AlPN2 (R3m)

This crystal was derived from AlBN2 (R3m; itself made from BN by substitution) by replacing B by P.

Method
The geometry is from PBEsol (Quantum ESPRESSO, 50 Ry cutoff) under symmetry constraints. Single-point runs followed with the hybrid PBE0@PBE (GPAW). Values from the machine-learned potential MACE-MPA-0 and TPSS (VASP) follow a separate relaxation.

Computing times, on virtual CPUs of a shared server
Method | k-points | One run
PBEsol (Quantum ESPRESSO) | 15×15×15 | 3.4 min on 1 CPU
TPSS (VASP) | 15×15×15 | not given
PBE0@PBE (GPAW) | 8×8×8 | not given
MACE-MPA-0 | n/a | under 1 s on 1 CPU
One run is the wall time to compute the 4-atom cell from scratch, at fixed geometry with those k-points, plus any analysis of its bands, orbitals and charges, which differs between methods.

A machine-learned potential finds that this structure, once disturbed, distorts and gains at least 295 meV per atom. The formation energy's elemental references include orthorhombic P. In TPSS, the valence edge lies off the points of symmetry and was only roughly located, which at times puts the hole mass 10% or more off.

Structure
The crystal is trigonal (R3m). Its primitive cell in fractional coordinates:
a, b, c = 3.269, 3.269, 4.842 Å; α, β, γ = 109.73°, 109.73°, 60°
P 0.5105 0.5105 0.5316
N 0.3804 0.3804 0.1412
N 0.8578 0.8578 0.5734
Al 0.0013 0.0013 0.0038

Al has 4 N at 1.92 to 1.98 Å; P has 4 N at 1.74 to 1.90 Å.

Stability
At 0 K, PBEsol finds it unstable, with imaginary vibration at the zone centre (down to 64i cm⁻¹).

Properties
Property | Method and value
Band gap (eV) | PBEsol gives 0.29, PBE0@PBE gives 1.48, TPSS gives 0.39
Formation energy (eV/atom) | PBEsol gives −0.357, MACE-MPA-0 gives −0.278
Volume per atom (Å³) | PBEsol gives 10.31, MACE-MPA-0 gives 10.78, TPSS gives 10.46
Harmonic-mean hole mass (m_e) | TPSS gives 0.42
Highest TO phonon at Γ (cm⁻¹) | PBEsol gives 766, MACE-MPA-0 gives 616

LDA in the program GPAW disagrees on the formation energy, giving −0.508 eV/atom.